Crystal record: FeCo3 (P-3m1)

FeCo3 was derived from Co (P63/mmc) by replacing 25% of the Co by Fe in an ordered pattern, then rearranging the Fe and Co atoms into a pattern of space group P-3m1.

How was it computed?
PBE: plane-wave DFT (Quantum ESPRESSO), gave the structure
MACE-MPA-0: machine-learned potential, relaxed for itself
r2SCAN: meta-GGA DFT (VASP), at the PBE geometry

Computing times, on virtual CPUs of a shared server
Method | k-points | One run
PBE (Quantum ESPRESSO) | 16×16×2 | 4.4 min on 8 CPUs
r2SCAN (VASP) | 16×16×2 | not given
MACE-MPA-0 | n/a | under 1 s on 1 CPU
One run is the wall time to compute the 8-atom cell from scratch, at fixed geometry with those k-points, plus any analysis of its bands, orbitals and charges, which differs between methods.

The density of states is a broadened average over interpolated bands, and can be 20% or more from the value at the Fermi level itself. The spins were started parallel, and another order may lie lower.

Where are the atoms?
data_FeCo3
_symmetry_space_group_name_H-M 'P-3m1'
_symmetry_Int_Tables_number 164
_cell_length_a 2.494
_cell_length_b 2.494
_cell_length_c 16.49
_cell_angle_alpha 90
_cell_angle_beta 90
_cell_angle_gamma 120
loop_
_atom_site_label
_atom_site_fract_x
_atom_site_fract_y
_atom_site_fract_z
Fe1 0.6667 0.3333 0.3109
Co1 0.3333 0.6667 0.1829
Co2 0.6667 0.3333 0.0615
Co3 0.3333 0.6667 0.4395

What does the calculation predict?
Property | PBE | MACE-MPA-0 | r2SCAN
Formation energy (eV/atom) | 0.045 | 0.051 | n/a
Spin moment per atom (μB) | 1.84 | n/a | 2.01
Volume per atom (Å³) | 11.11 | 11.31 | n/a
Bulk modulus (GPa) | n/a | 150 | n/a
Density of states within 0.4 eV of E_F (states/eV per atom) | 1.08 | n/a | 0.82

It has no band gap in PBE, and the states at the Fermi level are mainly Co d and Fe d. The force field MEAM disagrees on the bulk modulus, giving 201 GPa.

What is known of its stability?
At 0 K, MACE-MPA-0 finds no imaginary vibration at the zone centre. In PBE it is unstable against its elements.